Magnetic moments of Ni2ZnP2O8 (Fddd)

The starting structure is that of Pd2HgP2O8 (Fddd), with Pd replaced by Ni, and Hg replaced by Zn.

VASP relaxed the atoms and the lattice in PBE+U, with PBE PAW potentials (O, P, Ni_pv, Zn), a 520 eV cutoff, Gaussian smearing of 0.05 eV, U = 6.2 eV on Ni d and 4×4×4 k-points along the computed cell's own vectors. r2SCAN was run once at that geometry, with no U, from the same starting spins. The spins are collinear and spin–orbit coupling is left out, so no moment has an orbital part. An atom's moment is the part within a sphere round it, so the atoms' moments needn't add up to the cell's. In a test, such moments on V to Ni lay typically 0.2 to 0.4 μB from measured ordered moments. In a test, a search of spin orders like the one below ended with antiparallel spins for three in four known antiferromagnets, and with parallel ones for seven in eight ferromagnets.

Computing times, on virtual CPUs of a shared server
Method | k-points | Work | Runs | Total CPU time
PBE+U (VASP) | 4×4×4 | 1 cell of 26 atoms, relaxed | 10 | 55 h
r2SCAN (VASP) | 4×4×4 | 1 cell of 26 atoms, fixed geometry | 1 | 18 h
A total includes any relaxation, mostly from another method's geometry, and further runs for band edges, spin states, other properties or references, whose cells and meshes can differ.

A machine-learned potential finds that the relaxed structure, once disturbed, distorts and gains about 80 meV per atom or more. The PBE+U formation energy is against the pure elements, each relaxed by the same method but with no U on Ni. It includes the fitted corrections of Wang et al. (2021) that the Materials Project uses: −0.687 eV for each O and −2.541 eV for each Ni. In a test on known compounds, such values lay typically 0.05 eV per atom from measured enthalpies, and over 0.18 in one case of ten. It doesn't show whether the crystal is stable against other compounds.

The crystal is orthorhombic (Fddd). Its 26-atom cell in extended XYZ format, in Å:
26
Lattice="0 5.6638 7.8454 3.3452 0 7.8454 3.3452 5.6638 0" pbc="T T T"
O 2.905 8.508 6.183
O 2.905 2.82 9.507
O 3.786 8.508 9.507
O 3.786 2.82 6.183
O 2.113 5.652 5.585
O 2.113 5.676 10.106
O 4.577 5.652 10.106
O 4.577 5.676 5.585
O 4.955 4.122 8.007
O 4.955 7.206 7.684
O 1.735 4.122 7.684
O 1.735 7.206 8.007
O 3.407 4.374 3.761
O 3.407 6.953 11.93
O 3.283 4.374 11.93
O 3.283 6.953 3.761
P 5.018 8.496 14.95
P 5.018 8.496 8.586
P 3.345 5.664 4.663
P 3.345 5.664 11.027
Ni 2.509 1.416 5.884
Ni 2.509 4.248 1.961
Ni 0.836 1.416 1.961
Ni 0.836 4.248 5.884
Zn 5.018 8.496 11.768
Zn 3.345 5.664 7.845

Spin moments in μB, in the same order of atoms:
PBE+U: 0.02 −0.02 −0.02 0.02 0.02 −0.02 −0.02 0.02 −0.04 0.04 0.04 −0.04 −0.04 0.04 0.04 −0.04 0.00 0.00 0.00 0.00 1.79 −1.79 −1.79 1.79 0.00 0.00
r2SCAN: 0.03 −0.03 −0.03 0.03 0.03 −0.03 −0.03 0.03 −0.06 0.06 0.06 −0.06 −0.06 0.06 0.06 −0.06 0.00 0.00 0.00 0.00 1.69 −1.69 −1.69 1.69 0.00 0.00

Property | Method and value
Net spin moment of the 26-atom cell | PBE+U gives 0.00 μB, r2SCAN gives 0.00 μB
Formation energy | PBE+U gives −2.041 eV/atom
Volume | PBE+U gives 11.43 Å³ per atom

In PBE+U the state given has antiparallel spins that cancel, and a gap at the computed k-points. Its spins started with sizes of 3 μB on Ni. The crystal was first relaxed from a start with parallel spins, and two other patterns of signs were then tried at that geometry. The lower lay 3 meV per atom of Ni below the first state, so it was relaxed in its turn and is the one given. The first had parallel spins, with a net moment of 8.00 μB for this cell. So small a difference leaves the true order open. The relaxation kept the symmetry of the atoms and their starting spins. Any distortions of under 0.02 Å were then averaged out.